Hexagonal Li3Lu3Zn2Ag from first principles

Li3Lu3Zn2Ag was built from MgLaZn (P-62m) by replacing La by Lu, then replacing Mg by Li, then replacing 33.3% of the Zn by Ag in an ordered pattern.

How was it computed?
The geometry is from r2SCAN (our DFT code, 500 eV cutoff) under symmetry constraints. Values from the hybrid HSE06 (our DFT code), PBEsol (our DFT code) and the machine-learned potential SevenNet-l3i5 follow a separate relaxation.

Computing times, on virtual CPUs of a shared AMD EPYC server
Method | k-points | One run
r2SCAN (our DFT code) | 5×5×7 | 54 s on 1 CPU
PBEsol (our DFT code) | 5×5×7 | 44 s on 1 CPU
r2SCAN+SOC (our DFT code) | 5×5×7 | 1.7 min on 2 CPUs
MS-B86bl (VASP) | 5×5×7 | not given
HSE06 (our DFT code) | 5×5×7 | 2.5 min on 6 CPUs
SevenNet-l3i5 | n/a | under 1 s on 1 CPU
One run is the wall time to compute the 9-atom cell from scratch, at fixed geometry with those k-points, plus any analysis of its bands, orbitals and charges, which differs between methods.

HSE06 tends to make a metal's bands too wide and its moments too large, so a GGA is often nearer to measurement. The density of states is a broadened average over interpolated bands, and can be 20% or more from the value at the Fermi level itself.

Where are the atoms?
The crystal is hexagonal (P-62m). Its primitive cell in fractional coordinates:
a, b, c = 6.86, 6.86, 4.481 Å; α, β, γ = 90°, 90°, 120°
Li 0 0.2351 0.5
Li 0.2351 0 0.5
Li 0.7649 0.7649 0.5
Ag 0 0 0
Zn 0.6667 0.3333 0.5
Zn 0.3333 0.6667 0.5
Lu 0 0.5693 0
Lu 0.5693 0 0
Lu 0.4307 0.4307 0

What is known of its stability?
At 0 K, r2SCAN finds no imaginary vibration at the zone centre.

What does the calculation predict?
Property | r2SCAN | HSE06 | PBEsol | SevenNet-l3i5
Formation energy (eV/atom) | −0.171 | −0.169 | −0.146 | −0.236
Volume per atom (Å³) | 20.29 | 21.09 | 19.67 | 20.31
Bulk modulus (GPa) | n/a | n/a | 51 | 53
Density of states within 0.4 eV of E_F (states/eV per atom) | 0.74 | 0.61 | 0.83 | n/a
Shear modulus (GPa) | n/a | n/a | 18 | 16
Debye temperature from elasticity (K) | n/a | n/a | 191 | 186

It has no band gap in r2SCAN. It has none in HSE06 either.